PbN3Cl (P21/m)

The starting structure is a calculated one from the Open Quantum Materials Database.

r2SCAN: meta-GGA DFT (our DFT code), gave the structure
HSE06: hybrid DFT (VASP), at the r2SCAN geometry
PBEsol: plane-wave DFT (our DFT code), relaxed for itself
SevenNet-l3i5: machine-learned potential, relaxed for itself

Computing times, on virtual CPUs of a shared AMD EPYC server
Method | k-points | One run
r2SCAN (our DFT code) | 5×6×3 | 45 s on 1 CPU
PBEsol (our DFT code) | 5×6×3 | 29 s on 1 CPU
LAK (VASP) | 5×6×3 | not given
HSE06 (VASP) | 3×3×2 | not given
HISS (our DFT code) | 3×3×2 | 45 s on 1 CPU
SevenNet-l3i5 | n/a | under 1 s on 1 CPU
One run is the wall time to compute the 10-atom cell from scratch, at fixed geometry with those k-points, plus any analysis of its bands, orbitals and charges, which differs between methods.

Spin-orbit coupling is left out of the properties listed below, though the crystal holds Pb.

data_PbN3Cl
_symmetry_space_group_name_H-M 'P21/m'
_symmetry_Int_Tables_number 11
_cell_length_a 5.416
_cell_length_b 4.247
_cell_length_c 7.599
_cell_angle_alpha 90
_cell_angle_beta 100.83
_cell_angle_gamma 90
loop_
_atom_site_label
_atom_site_fract_x
_atom_site_fract_y
_atom_site_fract_z
N1 0.8713 0.25 0.1223
N2 0.6565 0.25 0.1355
N3 0.4449 0.25 0.1445
Cl1 0.2616 0.25 0.5488
Pb1 0.167 0.75 0.2641

At 0 K, r2SCAN finds no imaginary vibration at the zone centre, though SevenNet-l3i5 finds a vibration that is very soft or unstable.

Property | r2SCAN | HSE06 | PBEsol | SevenNet-l3i5
Band gap (eV) | 3.24 | 3.85 | 2.79 | n/a
Formation energy (eV/atom) | −0.139 | n/a | −0.128 | −0.115
Volume per atom (Å³) | 17.17 | n/a | 16.68 | 18.38
Mean static permittivity | 42.5 | n/a | 35.5 | n/a
Bulk modulus (GPa) | n/a | n/a | 47 | n/a
Mean electronic permittivity | 4.86 | n/a | 5.48 | n/a

In r2SCAN the gap is nearly direct; the valence edge is mainly N p; the conduction edge is mainly Pb p and N p.